Tetragonal Cu6PAs from first principles

The starting structure is that of Cu3As (Pm-3m), with half of the As replaced by P in one ordered arrangement.

How was it computed?
VASP relaxed the cell in PBEsol, with PBE PAW potentials (P, Cu, As), a 520 eV cutoff, Gaussian smearing of 0.1 eV. A copy was also relaxed with the machine-learned potential PET-OMAD-S.

Computing times, on virtual CPUs of a shared server
Method | k-points | One run
PBEsol (VASP) | 10×10×5 | not given
SCAN (GPAW) | 10×10×5 | 2 min on 8 CPUs
PET-OMAD-S | n/a | under 1 s on 1 CPU
One run is the wall time to compute the 8-atom cell from scratch, at fixed geometry with those k-points, plus any analysis of its bands, orbitals and charges, which differs between methods.

The density of states is a broadened average over interpolated bands, and can be 20% or more from the value at the Fermi level itself. The formation energy's elemental references include orthorhombic P.

Where are the atoms?
The crystal is tetragonal (P4/mmm). Its primitive cell in POSCAR format:
Cu6PAs
1.0
3.648 0 0
0 3.648 0
0 0 7.268
P Cu As
1 6 1
Direct
0 0 0
0.5 0.5 0
0 0.5 0.2408
0.5 0 0.2408
0.5 0.5 0.5
0 0.5 0.7592
0.5 0 0.7592
0 0 0.5

What does the calculation predict?
Property | PBEsol | PET-OMAD-S
Formation energy (eV/atom) | −0.011 | 0.020
Volume per atom (Å³) | 12.09 | 12.09
Bulk modulus (GPa) | n/a | 137
Density of states at E_F (states/eV per atom) | 0.30 | n/a
Highest phonon at Γ (cm⁻¹) | n/a | 228

It has no band gap in PBEsol.

What is known of its stability?
At 0 K, local-orbital PBE in the program SIESTA finds no imaginary vibration at the zone centre.